Relaxed structures: CaYO4

Films of CaYO4 with (010) faces were cut to different thicknesses. Each has the bulk's composition, and bare surfaces. Indices refer to the conventional cell of the ordered crystal (Cm). The in-plane lattice was held at the bulk's, and all atoms relaxed.

CaYO4 (Cm), relaxed in r2SCAN:
{"group": "Cm", "cell": {"a": 6.659, "b": 3.779, "c": 6.466, "beta": 96.81}, "sites": [["Ca", "2a", 0.4939, 0.5, 0.9925], ["O", "2a", 0.0366, 0, 0.3751], ["O", "2a", 0.1013, 0.5, 0.7571], ["O", "2a", 0.2668, 0.5, 0.6524], ["O", "2a", 0.3344, 0, 0.0816], ["Y", "2a", 0.3709, 0, 0.4205]]}

CaYO4 (Cm), relaxed in PBEsol:
{"group": "Cm", "cell": {"a": 6.65, "b": 3.739, "c": 6.446, "beta": 96.29}, "sites": [["Ca", "2a", 0.4965, 0.5, 0.9955], ["O", "2a", 0.0367, 0, 0.3754], ["O", "2a", 0.0981, 0.5, 0.7517], ["O", "2a", 0.2691, 0.5, 0.6556], ["O", "2a", 0.3343, 0, 0.0819], ["Y", "2a", 0.3691, 0, 0.4192]]}

The (010) surface of CaYO4 (Cm), 3.7 Å film, relaxed in r2SCAN:
12
Lattice="6.4641 -0.0295 0 -0.7598 6.6157 0 0 0 14.8693" pbc="T T F"
O 5.749 1.062 6.45
O 3.78 3.019 6.543
O 1.615 4.819 6.475
O 0.962 6.021 6.461
Y 3.641 0.891 6.666
Ca -0.361 3.268 6.69
Y 3.261 4.199 8.203
Ca -0.741 6.576 8.179
O 3.4 6.326 8.327
O 1.995 1.511 8.394
O 1.342 2.713 8.408
O 5.37 4.37 8.42

The (010) surface of CaYO4 (Cm), 3.7 Å film, relaxed in PBEsol:
12
Lattice="6.4453 -0.0003 0 -0.7278 6.6112 0 0 0 14.8693" pbc="T T F"
O 5.733 1.086 6.444
O 1.036 6.038 6.427
O 1.587 4.797 6.525
O 3.785 3.052 6.565
Y 3.641 0.936 6.661
Ca -0.354 3.236 6.731
Ca -0.718 6.541 8.138
Y 3.277 4.242 8.209
O 1.951 1.492 8.345
O 3.421 6.358 8.305
O 1.4 2.732 8.442
O 5.369 4.392 8.425

The (010) surface of CaYO4 (Cm), 5.6 Å film, relaxed in r2SCAN:
18
Lattice="6.4641 -0.0295 0 -0.7598 6.6157 0 0 0 16.7387" pbc="T T F"
O 1.561 5.757 5.614
O 1.628 4.689 6.4
O 5.63 1.118 6.479
O 3.69 3.093 6.533
Y 3.547 0.947 6.59
Ca 6.051 3.285 6.613
Ca 6.371 0.141 8.369
O 2.001 1.468 8.369
O 1.184 2.693 8.369
Y 3.169 4.178 8.369
O 5.428 4.497 8.369
O 3.183 6.394 8.369
Y 3.547 0.947 10.149
Ca 6.051 3.285 10.126
O 3.69 3.093 10.205
O 5.63 1.118 10.26
O 1.628 4.689 10.339
O 1.561 5.757 11.125

The (010) surface of CaYO4 (Cm), 5.6 Å film, relaxed in PBEsol:
18
Lattice="6.4453 -0.0003 0 -0.7278 6.6112 0 0 0 16.7387" pbc="T T F"
O 1.651 5.77 5.695
O 5.708 1.083 6.489
Y 3.641 0.956 6.607
O 3.724 3.066 6.6
Ca 6 3.263 6.624
O 1.326 4.96 6.694
Ca 6.425 0.068 8.369
O 2.013 1.474 8.369
O 1.222 2.659 8.369
Y 3.158 4.181 8.369
O 5.403 4.452 8.369
O 3.301 6.407 8.369
O 1.326 4.96 10.045
Y 3.641 0.956 10.131
O 3.724 3.066 10.139
Ca 6 3.263 10.114
O 5.708 1.083 10.25
O 1.651 5.77 11.043

The (010) surface of CaYO4 (Cm), 7.5 Å film, relaxed in r2SCAN:
24
Lattice="6.4641 -0.0295 0 -0.7598 6.6157 0 0 0 18.608" pbc="T T F"
O 1.854 5.558 5.682
O 5.742 1.034 6.457
Y 3.676 0.882 6.596
O 3.702 3.012 6.558
Ca 5.991 3.247 6.608
O 1.232 5.063 6.758
O 2.01 1.563 8.305
O 1.195 2.686 8.304
Y 3.168 4.182 8.316
Ca 0.024 0.068 8.36
O 5.378 4.423 8.372
O 3.268 6.41 8.418
O 5.757 1.115 10.236
O 3.648 3.102 10.19
Ca -0.356 3.376 10.248
Y 3.548 0.874 10.292
O 1.63 4.871 10.303
O 0.815 5.994 10.304
O 1.611 1.755 11.85
Y 3.296 4.19 12.012
Ca 5.611 6.554 12
O 3.322 6.32 12.05
O 5.362 4.342 12.151
O 2.234 2.251 12.926

The (010) surface of CaYO4 (Cm), 7.5 Å film, relaxed in PBEsol:
24
Lattice="6.4453 -0.0003 0 -0.7278 6.6112 0 0 0 18.608" pbc="T T F"
O 1.884 5.599 5.713
O 5.729 1.066 6.501
Y 3.673 0.914 6.627
O 3.714 3.029 6.584
Ca 5.978 3.26 6.644
O 1.256 5.065 6.759
O 1.998 1.553 8.314
O 1.228 2.701 8.312
Y 3.179 4.202 8.322
Ca 0.009 0.046 8.372
O 5.374 4.442 8.385
O 3.279 6.416 8.428
O 5.738 1.136 10.223
O 3.643 3.111 10.18
Ca -0.355 3.352 10.236
Y 3.543 0.896 10.286
O 1.634 4.858 10.294
O 0.864 6.006 10.296
O 1.62 1.759 11.849
Y 3.309 4.219 11.981
O 3.351 6.334 12.024
Ca 5.614 6.566 11.964
O 5.365 4.371 12.107
O 2.248 2.294 12.895
